Relaxed structures: BiCu

One point defect at a time was put into BiCu: Bi-on-Cu antisite; Bi vacancy; Cu-on-Bi antisite. The perfect cell has 32 atoms. Its lattice was held, and the atoms relaxed.

BiCu (P63/mmc), relaxed in r2SCAN:
{"group": "P6_3/mmc", "cell": {"a": 4.363, "c": 5.161}, "sites": [["Bi", "2c", "1/3", "2/3", 0.25], ["Cu", "2a", 0, 0, 0]]}

BiCu (P63/mmc), relaxed in r2SCAN+rVV10:
{"group": "P6_3/mmc", "cell": {"a": 4.341, "c": 5.13}, "sites": [["Bi", "2c", "1/3", "2/3", 0.25], ["Cu", "2a", 0, 0, 0]]}

A neutral Bi-on-Cu antisite in BiCu (P63/mmc), 32-atom cell, relaxed in r2SCAN:
{"group": "P-3m1", "cell": {"a": 8.726, "c": 10.322}, "sites": [["Bi", "1a", 0, 0, 0], ["Bi", "2d", "1/3", "2/3", 0.3835], ["Bi", "2d", "1/3", "2/3", 0.8749], ["Bi", "6i", 0.1671, 0.3341, 0.6244], ["Bi", "6i", 0.182, 0.3639, 0.1379], ["Cu", "1b", 0, 0, 0.5], ["Cu", "2c", 0, 0, 0.263], ["Cu", "3e", 0, 0.5, 0], ["Cu", "3f", 0, 0.5, 0.5], ["Cu", "6i", 0.0073, 0.5036, 0.7456]]}

A neutral Bi-on-Cu antisite in BiCu (P63/mmc), 32-atom cell, relaxed in PBE:
{"group": "P-3m1", "cell": {"a": 8.841, "c": 10.379}, "sites": [["Bi", "1a", 0, 0, 0], ["Bi", "2d", "1/3", "2/3", 0.3839], ["Bi", "2d", "1/3", "2/3", 0.8753], ["Bi", "6i", 0.1669, 0.3338, 0.6243], ["Bi", "6i", 0.1818, 0.3637, 0.1381], ["Cu", "1b", 0, 0, 0.5], ["Cu", "2c", 0, 0, 0.2624], ["Cu", "3e", 0, 0.5, 0], ["Cu", "3f", 0, 0.5, 0.5], ["Cu", "6i", 0.0078, 0.5039, 0.7458]]}

A neutral Bi-on-Cu antisite in BiCu (P63/mmc), 32-atom cell, relaxed in r2SCAN+rVV10:
{"group": "P-3m1", "cell": {"a": 8.681, "c": 10.259}, "sites": [["Bi", "1a", 0, 0, 0], ["Bi", "2d", "1/3", "2/3", 0.3836], ["Bi", "2d", "1/3", "2/3", 0.8749], ["Bi", "6i", 0.1669, 0.3338, 0.6243], ["Bi", "6i", 0.1818, 0.3637, 0.138], ["Cu", "1b", 0, 0, 0.5], ["Cu", "2c", 0, 0, 0.2626], ["Cu", "3e", 0, 0.5, 0], ["Cu", "3f", 0, 0.5, 0.5], ["Cu", "6i", 0.0076, 0.5038, 0.7457]]}

A neutral Bi vacancy in BiCu (P63/mmc), 32-atom cell, relaxed in r2SCAN:
{"group": "P-6m2", "cell": {"a": 8.726, "c": 10.322}, "sites": [["Bi", "1b", 0, 0, 0.5], ["Bi", "2i", "2/3", "1/3", 0.2586], ["Bi", "3j", 0.0014, 0.5007, 0], ["Bi", "3k", 0.0048, 0.5024, 0.5], ["Bi", "6n", 0.162, 0.3241, 0.2415], ["Cu", "2h", "1/3", "2/3", 0.1255], ["Cu", "2h", "1/3", "2/3", 0.3709], ["Cu", "6n", 0.3333, 0.1666, 0.3754], ["Cu", "6n", 0.3415, 0.1707, 0.1247]]}

A neutral Bi vacancy in BiCu (P63/mmc), 32-atom cell, relaxed in PBE:
{"group": "P-6m2", "cell": {"a": 8.841, "c": 10.379}, "sites": [["Bi", "1b", 0, 0, 0.5], ["Bi", "2i", "2/3", "1/3", 0.2577], ["Bi", "3j", 0.0016, 0.5008, 0], ["Bi", "3k", 0.0048, 0.5024, 0.5], ["Bi", "6n", 0.1625, 0.325, 0.2426], ["Cu", "2h", "1/3", "2/3", 0.1256], ["Cu", "2h", "1/3", "2/3", 0.3714], ["Cu", "6n", 0.3334, 0.1667, 0.3752], ["Cu", "6n", 0.3402, 0.1701, 0.1245]]}

A neutral Bi vacancy in BiCu (P63/mmc), 32-atom cell, relaxed in r2SCAN+rVV10:
{"group": "P-6m2", "cell": {"a": 8.681, "c": 10.259}, "sites": [["Bi", "1b", 0, 0, 0.5], ["Bi", "2i", "2/3", "1/3", 0.2577], ["Bi", "3j", 0.0012, 0.5006, 0], ["Bi", "3k", 0.0046, 0.5023, 0.5], ["Bi", "6n", 0.162, 0.3239, 0.2414], ["Cu", "2h", "1/3", "2/3", 0.1255], ["Cu", "2h", "1/3", "2/3", 0.371], ["Cu", "6n", 0.3335, 0.1667, 0.3753], ["Cu", "6n", 0.3399, 0.1699, 0.1243]]}

A neutral Cu-on-Bi antisite in BiCu (P63/mmc), 32-atom cell, relaxed in r2SCAN:
{"group": "P-6m2", "cell": {"a": 8.726, "c": 10.322}, "sites": [["Bi", "1b", 0, 0, 0.5], ["Bi", "2i", "2/3", "1/3", 0.2487], ["Bi", "3j", 0.5003, 0.0006, 0], ["Bi", "3k", 0.0007, 0.5004, 0.5], ["Bi", "6n", 0.1633, 0.3265, 0.2434], ["Cu", "1a", 0, 0, 0], ["Cu", "2h", "1/3", "2/3", 0.125], ["Cu", "2h", "1/3", "2/3", 0.3736], ["Cu", "6n", 0.3168, 0.1584, 0.1202], ["Cu", "6n", 0.335, 0.1675, 0.3741]]}

A neutral Cu-on-Bi antisite in BiCu (P63/mmc), 32-atom cell, relaxed in PBE:
{"group": "P-6m2", "cell": {"a": 8.841, "c": 10.379}, "sites": [["Bi", "1b", 0, 0, 0.5], ["Bi", "2i", "2/3", "1/3", 0.2475], ["Bi", "3j", 0.5005, 0.0011, 0], ["Bi", "3k", 0.0012, 0.5006, 0.5], ["Bi", "6n", 0.1636, 0.3273, 0.2443], ["Cu", "1a", 0, 0, 0], ["Cu", "2h", "1/3", "2/3", 0.1249], ["Cu", "2h", "1/3", "2/3", 0.3736], ["Cu", "6n", 0.316, 0.158, 0.1204], ["Cu", "6n", 0.3352, 0.1676, 0.3741]]}

A neutral Cu-on-Bi antisite in BiCu (P63/mmc), 32-atom cell, relaxed in r2SCAN+rVV10:
{"group": "P-6m2", "cell": {"a": 8.681, "c": 10.259}, "sites": [["Bi", "1b", 0, 0, 0.5], ["Bi", "2i", "2/3", "1/3", 0.248], ["Bi", "3j", 0.5005, 0.0009, 0], ["Bi", "3k", 0.001, 0.5005, 0.5], ["Bi", "6n", 0.1633, 0.3266, 0.2435], ["Cu", "1a", 0, 0, 0], ["Cu", "2h", "1/3", "2/3", 0.125], ["Cu", "2h", "1/3", "2/3", 0.3735], ["Cu", "6n", 0.3167, 0.1584, 0.1203], ["Cu", "6n", 0.3351, 0.1676, 0.3741]]}
